Relaxed structures: FeRhAl2

Films of FeRhAl2 with (110) faces were cut to different thicknesses. Each has the bulk's composition, and bare surfaces. The in-plane lattice was held at the bulk's, and all atoms relaxed.

FeRhAl2 (P4/mmm), spin-polarized, relaxed in r2SCAN (VASP):
{"group": "P4/mmm", "cell": {"a": 2.905, "c": 5.838}, "sites": [["Al", "2h", 0.5, 0.5, 0.2342], ["Fe", "1a", 0, 0, 0], ["Rh", "1b", 0, 0, 0.5]]}

The (110) surface of FeRhAl2 (P4/mmm), 4.1 Å film, spin-polarized, relaxed in r2SCAN (VASP):
8
Lattice="5.8383 0 0 0 4.109 0 0 0 15.0595" pbc="T T F"
Al 1.559 0 6.309
Al 4.279 0 6.309
Rh 2.919 2.054 6.514
Fe 0 2.054 6.827
Fe 0 0 8.233
Rh 2.919 0 8.546
Al 1.559 2.054 8.751
Al 4.279 2.054 8.751

The (110) surface of FeRhAl2 (P4/mmm), 4.1 Å film, spin-polarized, relaxed in PBEsol (VASP):
8
Lattice="5.8277 0 0 0 4.105 0 0 0 15.0595" pbc="T T F"
Al 1.538 0 6.305
Al 4.29 0 6.305
Rh 2.914 2.052 6.532
Fe 0 2.052 6.862
Fe 0 0 8.197
Rh 2.914 0 8.528
Al 1.538 2.052 8.755
Al 4.29 2.052 8.755

The (110) surface of FeRhAl2 (P4/mmm), 6.2 Å film, spin-polarized, relaxed in r2SCAN (VASP):
12
Lattice="5.8383 0 0 0 4.109 0 0 0 17.119" pbc="T T F"
Al 1.49 0 6.319
Al 4.349 0 6.319
Rh 2.919 2.054 6.467
Fe 0 2.054 6.744
Fe 0 0 8.56
Rh 2.919 0 8.56
Al 1.574 2.054 8.56
Al 4.265 2.054 8.56
Fe 0 2.054 10.375
Rh 2.919 2.054 10.652
Al 1.49 0 10.8
Al 4.349 0 10.8

The (110) surface of FeRhAl2 (P4/mmm), 6.2 Å film, spin-polarized, relaxed in PBEsol (VASP):
12
Lattice="5.8277 0 0 0 4.105 0 0 0 17.119" pbc="T T F"
Al 1.44 0 6.373
Al 4.388 0 6.373
Rh 2.914 2.052 6.496
Fe 0 2.052 6.734
Fe 0 0 8.56
Rh 2.914 0 8.56
Al 1.533 2.052 8.56
Al 4.295 2.052 8.56
Fe 0 2.052 10.385
Rh 2.914 2.052 10.623
Al 1.44 0 10.746
Al 4.388 0 10.746

The (110) surface of FeRhAl2 (P4/mmm), 8.2 Å film, spin-polarized, relaxed in r2SCAN (VASP):
16
Lattice="5.8383 0 0 0 4.109 0 0 0 19.1786" pbc="T T F"
Al 1.557 0 6.168
Al 4.281 0 6.168
Rh 2.919 2.054 6.5
Fe 0 2.054 6.67
Fe 0 0 8.128
Rh 2.919 0 8.521
Al 1.466 2.054 8.627
Al 4.372 2.054 8.627
Al 1.466 0 10.551
Al 4.372 0 10.551
Rh 2.919 2.054 10.658
Fe 0 2.054 11.051
Fe 0 0 12.508
Rh 2.919 0 12.678
Al 1.557 2.054 13.011
Al 4.281 2.054 13.011

The (110) surface of FeRhAl2 (P4/mmm), 8.2 Å film, spin-polarized, relaxed in PBEsol (VASP):
16
Lattice="5.8277 0 0 0 4.105 0 0 0 19.1786" pbc="T T F"
Al 1.457 0 6.332
Al 4.37 0 6.332
Rh 2.914 2.052 6.538
Fe 0 2.052 6.689
Fe 0 0 8.422
Rh 2.914 0 8.536
Al 1.429 2.052 8.623
Al 4.399 2.052 8.623
Al 1.429 0 10.556
Al 4.399 0 10.556
Rh 2.914 2.052 10.643
Fe 0 2.052 10.757
Fe 0 0 12.49
Rh 2.914 0 12.641
Al 1.457 2.052 12.847
Al 4.37 2.052 12.847
